Relaxed structures: Ni17PtSi6

A second Pt atom was put on Ni sites at different distances from the first, in Pt-doped Ni3Si. All runs used one cell of 24 atoms, in which the atoms and the lattice relaxed.

Ni17PtSi6 (C2), relaxed in r2SCAN:
{"group": "C2", "cell": {"a": 9.368, "b": 8.641, "c": 6.381, "beta": 96.85}, "sites": [["Ni", "2b", 0, 0.2536, 0.5], ["Ni", "4c", 0.0798, 0.1583, 0.1719], ["Ni", "4c", 0.0821, 0.6734, 0.1702], ["Ni", "4c", 0.0846, 0.9953, 0.6628], ["Ni", "4c", 0.0854, 0.5051, 0.659], ["Ni", "4c", 0.1676, 0.9142, 0.331], ["Ni", "4c", 0.1716, 0.7534, 0.8357], ["Ni", "4c", 0.243, 0.005, 0.9953], ["Ni", "4c", 0.2496, 0.1683, 0.5016], ["Pt", "2a", 0, 0.4136, 0], ["Si", "2a", 0, 0.9153, 0], ["Si", "2b", 0, 0.7507, 0.5], ["Si", "4c", 0.1701, 0.4163, 0.3418], ["Si", "4c", 0.1702, 0.2441, 0.8289]]}

Ni17PtSi6 (C2), relaxed in PBEsol:
{"group": "C2", "cell": {"a": 9.356, "b": 8.629, "c": 6.373, "beta": 96.81}, "sites": [["Ni", "2b", 0, 0.2532, 0.5], ["Ni", "4c", 0.0801, 0.1588, 0.1718], ["Ni", "4c", 0.0822, 0.6731, 0.1699], ["Ni", "4c", 0.0844, 0.9957, 0.6629], ["Ni", "4c", 0.0853, 0.5049, 0.6595], ["Ni", "4c", 0.1675, 0.9145, 0.3312], ["Ni", "4c", 0.1712, 0.7531, 0.8354], ["Ni", "4c", 0.2433, 0.0048, 0.9957], ["Ni", "4c", 0.2496, 0.1681, 0.5015], ["Pt", "2a", 0, 0.414, 0], ["Si", "2a", 0, 0.9155, 0], ["Si", "2b", 0, 0.7506, 0.5], ["Si", "4c", 0.1701, 0.2442, 0.829], ["Si", "4c", 0.1701, 0.4162, 0.3417]]}

Ni8PtSi3 (P1), close pair, relaxed in r2SCAN:
24
Lattice="-5.0812 -0.0013 -4.0511 2.4917 4.3838 -3.9891 2.4662 -4.3424 -3.9606" pbc="T T T"
Ni 0.031 -1.446 -8.982
Ni -1.433 0.63 -9.023
Ni 1.069 0.9 -9.044
Si -0.169 -2.92 -7.078
Ni 1.334 -0.464 -7.106
Ni -2.73 -2.859 -7.012
Ni -1.302 -0.799 -7.028
Si -2.583 1.464 -7.029
Ni -0.269 1.469 -7.033
Ni -1.321 3.764 -7.028
Ni 3.772 -0.89 -6.912
Si 2.52 1.436 -6.916
Pt 0.232 -1.478 -5.12
Si -2.624 -1.44 -5.063
Ni -3.89 0.845 -5.052
Ni -1.394 0.665 -5.035
Ni 1.15 0.962 -4.98
Si -0.112 2.886 -4.972
Si 2.603 -1.435 -4.938
Ni 2.672 2.892 -4.945
Ni 1.117 -3.838 -4.824
Pt -1.254 -0.861 -2.976
Ni 1.354 -0.537 -2.977
Ni -0.252 1.535 -2.936

Ni8PtSi3 (P1), close pair, relaxed in PBEsol:
24
Lattice="-5.07 0 -4.0457 2.487 4.3767 -3.9861 2.4612 -4.3324 -3.9544" pbc="T T T"
Ni 0.024 -1.436 -8.973
Ni -1.423 0.639 -9.012
Ni 1.071 0.894 -9.031
Si -0.166 -2.913 -7.068
Ni 1.322 -0.472 -7.094
Ni -2.717 -2.854 -7.004
Ni -1.3 -0.786 -7.019
Si -2.577 1.467 -7.02
Ni -0.258 1.467 -7.022
Ni -1.319 3.755 -7.021
Ni 3.763 -0.874 -6.906
Si 2.509 1.431 -6.911
Pt 0.22 -1.471 -5.111
Si -2.619 -1.438 -5.056
Ni -1.384 0.671 -5.026
Ni -3.88 0.838 -5.046
Ni 1.15 0.951 -4.974
Si -0.108 2.883 -4.966
Si 2.596 -1.427 -4.932
Ni 2.657 2.892 -4.942
Ni 1.121 -3.819 -4.824
Pt -1.25 -0.853 -2.974
Ni 1.344 -0.543 -2.975
Ni -0.241 1.529 -2.931

Ni8PtSi3 (P-1), middle pair, relaxed in r2SCAN:
{"group": "P-1", "cell": {"a": 6.405, "b": 6.413, "c": 6.466, "alpha": 85.55, "beta": 85.04, "gamma": 86.19}, "sites": [["Ni", "2i", 0.0938, 0.2017, 0.4287], ["Ni", "2i", 0.0988, 0.904, 0.2278], ["Ni", "2i", 0.099, 0.7551, 0.8925], ["Ni", "2i", 0.2262, 0.4227, 0.0918], ["Ni", "2i", 0.2474, 0.0989, 0.9099], ["Ni", "2i", 0.4272, 0.0899, 0.2328], ["Ni", "2i", 0.432, 0.5571, 0.7764], ["Ni", "2i", 0.4368, 0.2307, 0.5783], ["Pt", "2i", 0.2286, 0.5695, 0.4467], ["Si", "2i", 0.0866, 0.4048, 0.7714], ["Si", "2i", 0.2552, 0.9195, 0.5894], ["Si", "2i", 0.4164, 0.7567, 0.0772]]}

Ni8PtSi3 (P-1), middle pair, relaxed in PBEsol:
{"group": "P-1", "cell": {"a": 6.383, "b": 6.395, "c": 6.475, "alpha": 85.35, "beta": 84.88, "gamma": 86.27}, "sites": [["Ni", "2i", 0.0931, 0.2023, 0.427], ["Ni", "2i", 0.0974, 0.9043, 0.2278], ["Ni", "2i", 0.0976, 0.7551, 0.8941], ["Ni", "2i", 0.2295, 0.4219, 0.0914], ["Ni", "2i", 0.2481, 0.0984, 0.9106], ["Ni", "2i", 0.4265, 0.089, 0.2338], ["Ni", "2i", 0.4304, 0.5594, 0.7726], ["Ni", "2i", 0.4356, 0.2323, 0.5777], ["Pt", "2i", 0.2278, 0.5694, 0.4444], ["Si", "2i", 0.0868, 0.4059, 0.7722], ["Si", "2i", 0.2554, 0.9193, 0.5897], ["Si", "2i", 0.4165, 0.7553, 0.0772]]}

Ni8PtSi3 (P1), far pair, relaxed in r2SCAN:
24
Lattice="-5.0495 0.0219 -3.9773 2.5007 4.3803 -3.9715 2.5363 -4.398 -3.9685" pbc="T T T"
Ni -1.205 0.926 -8.984
Pt -0.196 -1.48 -8.877
Ni 1.372 0.53 -8.944
Si 0.05 -3.043 -6.953
Ni -2.293 -2.865 -6.964
Ni 3.72 -0.598 -6.995
Ni -1.504 -0.44 -6.959
Si -2.558 1.527 -6.994
Ni 0.16 1.498 -6.967
Ni -1.316 3.528 -6.983
Ni 1.288 -0.816 -6.925
Si 2.5 1.389 -6.918
Pt -0.223 -1.492 -5.023
Si 2.454 -1.467 -4.954
Si -2.625 -1.45 -4.976
Ni -3.702 0.556 -5.012
Si 0.04 2.902 -4.959
Ni 2.37 2.887 -4.964
Ni 1.387 -3.548 -4.936
Ni 1.356 0.631 -4.926
Ni -1.166 0.903 -4.948
Ni 1.161 -0.928 -2.975
Ni 0.14 1.496 -2.955
Ni -1.36 -0.597 -2.916

Ni8PtSi3 (P1), far pair, relaxed in PBEsol:
24
Lattice="-5.0376 0.0213 -3.9766 2.4932 4.3698 -3.9683 2.5283 -4.388 -3.9661" pbc="T T T"
Ni -1.206 0.912 -8.975
Pt -0.189 -1.478 -8.881
Ni 1.357 0.537 -8.941
Ni -2.302 -2.86 -6.96
Ni 3.709 -0.601 -6.988
Ni -1.477 -0.458 -6.955
Si -2.551 1.51 -6.992
Ni 0.149 1.494 -6.966
Ni -1.317 3.527 -6.979
Si 0.045 -3.032 -6.949
Ni 1.273 -0.806 -6.923
Si 2.499 1.385 -6.913
Pt -0.212 -1.489 -5.01
Si 2.448 -1.463 -4.953
Si -2.619 -1.447 -4.974
Ni -3.702 0.562 -5.005
Si 0.036 2.898 -4.956
Ni 2.369 2.881 -4.961
Ni 1.38 -3.547 -4.936
Ni 1.342 0.636 -4.929
Ni -1.168 0.889 -4.946
Ni 1.164 -0.905 -2.972
Ni 0.132 1.492 -2.955
Ni -1.352 -0.6 -2.917
